Relaxed structures: TiCo2

A uniaxial stress strained TiCo2 along [0001]. Positive strain is tensile. The atoms and the rest of the lattice relaxed, so that the only stress is the imposed one.

TiCo2 (P63/mmc), spin-polarized, relaxed in PBEsol:
{"group": "P6_3/mmc", "cell": {"a": 4.641, "c": 15.109}, "sites": [["Co", "4f", "1/3", "2/3", 0.1263], ["Co", "6g", 0, 0.5, 0], ["Co", "6h", 0.1632, 0.3264, 0.25], ["Ti", "4e", 0, 0, 0.0917], ["Ti", "4f", "1/3", "2/3", 0.6558]]}

TiCo2 (P63/mmc), -2% uniaxial strain along [0001], spin-polarized, relaxed in PBEsol:
{"group": "P6_3/mmc", "cell": {"a": 4.667, "c": 14.806}, "sites": [["Co", "4f", "1/3", "2/3", 0.1264], ["Co", "6g", 0, 0.5, 0], ["Co", "6h", 0.1625, 0.325, 0.25], ["Ti", "4e", 0, 0, 0.0922], ["Ti", "4f", "1/3", "2/3", 0.6553]]}

TiCo2 (P63/mmc), -1% uniaxial strain along [0001], spin-polarized, relaxed in PBEsol:
{"group": "P6_3/mmc", "cell": {"a": 4.653, "c": 14.957}, "sites": [["Co", "4f", "1/3", "2/3", 0.1264], ["Co", "6g", 0, 0.5, 0], ["Co", "6h", 0.1629, 0.3257, 0.25], ["Ti", "4e", 0, 0, 0.092], ["Ti", "4f", "1/3", "2/3", 0.6556]]}

TiCo2 (P63/mmc), +1% uniaxial strain along [0001], spin-polarized, relaxed in PBEsol:
{"group": "P6_3/mmc", "cell": {"a": 4.629, "c": 15.26}, "sites": [["Co", "4f", "1/3", "2/3", 0.1263], ["Co", "6g", 0, 0.5, 0], ["Co", "6h", 0.1635, 0.3269, 0.25], ["Ti", "4e", 0, 0, 0.0913], ["Ti", "4f", "1/3", "2/3", 0.6561]]}

TiCo2 (P63/mmc), +2% uniaxial strain along [0001], spin-polarized, relaxed in PBEsol:
{"group": "P6_3/mmc", "cell": {"a": 4.618, "c": 15.411}, "sites": [["Co", "4f", "1/3", "2/3", 0.1263], ["Co", "6g", 0, 0.5, 0], ["Co", "6h", 0.1637, 0.3274, 0.25], ["Ti", "4e", 0, 0, 0.091], ["Ti", "4f", "1/3", "2/3", 0.6564]]}

TiCo2 (P63/mmc), +2% uniaxial strain along [0001], other dimensions held, spin-polarized, relaxed in PBEsol:
{"group": "P6_3/mmc", "cell": {"a": 4.641, "c": 15.411}, "sites": [["Co", "4f", "1/3", "2/3", 0.1263], ["Co", "6g", 0, 0.5, 0], ["Co", "6h", 0.1637, 0.3273, 0.25], ["Ti", "4e", 0, 0, 0.091], ["Ti", "4f", "1/3", "2/3", 0.6563]]}
